Relaxed structures: ScV

In ScV, every Sc atom was replaced by Lu or Hf. Each began in the structure of ScV, and the atoms and the lattice relaxed within its symmetry.

LuV (R-3m), spin-polarized, not the ground state, unstable to distortion according to a learned potential, relaxed in PBEsol (VASP):
{"group": "R-3m", "cell": {"a": 3.142, "c": 13.915}, "sites": [["Lu", "3a", 0, 0, 0], ["V", "3b", 0, 0, 0.5]]}

LuV (R-3m), held on the lattice of ScV, relaxed in PBEsol (VASP) (doubtful):
{"group": "R-3m", "cell": {"a": 2.904, "c": 14.178}, "sites": [["Lu", "3a", 0, 0, 0], ["V", "3b", 0, 0, 0.5]]}
